Crystal record: La6AlInN2 (Fm-3m)

La6AlInN2 was built from La3InN (Pm-3m) by replacing 50% of the In by Al in an ordered pattern.

Method
VASP relaxed the cell in PBEsol, with PBE PAW potentials (N, Al, In_d, La), a 520 eV cutoff, Gaussian smearing of 0.1 eV. A copy was also relaxed with the machine-learned potential PET-OMAD-S.

Computing times, on virtual CPUs of a shared server
Method | k-points | One run
PBEsol (VASP) | 6×6×6 | 4.7 min on 2 CPUs
rSCAN (VASP) | 6×6×6 | 8.3 min on 2 CPUs
PET-OMAD-S | n/a | under 1 s on 1 CPU
One run is the wall time to compute the 10-atom cell from scratch, at fixed geometry with those k-points, plus any analysis of its bands, orbitals and charges, which differs between methods.

The thermal expansion is from quasi-harmonic theory to first order, for the perfect crystal. Against 85 measured crystals, PBEsol's mean coefficient was typically 8% off in insulators and 12% in metals, mostly too low, and one time in ten a quarter off or more. The phonons were computed in supercells, with k-meshes of their own and a smearing of 0.3 eV. The heat capacity is that of harmonic phonons and any free electrons at the static lattice, with the work of expansion. Against 97 measured crystals, PBEsol's heat capacity was typically 1.5% off, and one time in ten 5% or more. The k-mesh alone can make changes of about 3% in the density of states, so its trend here is hardly resolved.

Structure
Cubic, Fm-3m (No. 225), with a = 10.092 Å
N 8c (1/4, 1/4, 1/4)
Al 4a (0, 0, 0)
In 4b (0, 0, 1/2)
La 24d (0, 1/4, 1/4)

Properties
Formation energy (eV/atom): PBEsol gives −0.877, PET-OMAD-S gives −0.807
Volume per atom (Å³): PBEsol gives 25.69, PET-OMAD-S gives 26.23
Mean linear thermal expansion coefficient at 300 K (10⁻⁶/K): PBEsol gives 7.75
Heat capacity at constant pressure at 300 K (J/(K·mol of atoms)): PBEsol gives 24.2

It has no band gap in PBEsol, and the states at the Fermi level are mainly La d. PBEsol in the program GPAW has no result, as it didn't converge within the allowed steps.

Stability
At 0 K, PBEsol finds no imaginary vibration at the zone centre, though PET-OMAD-S finds a vibration that is very soft or unstable.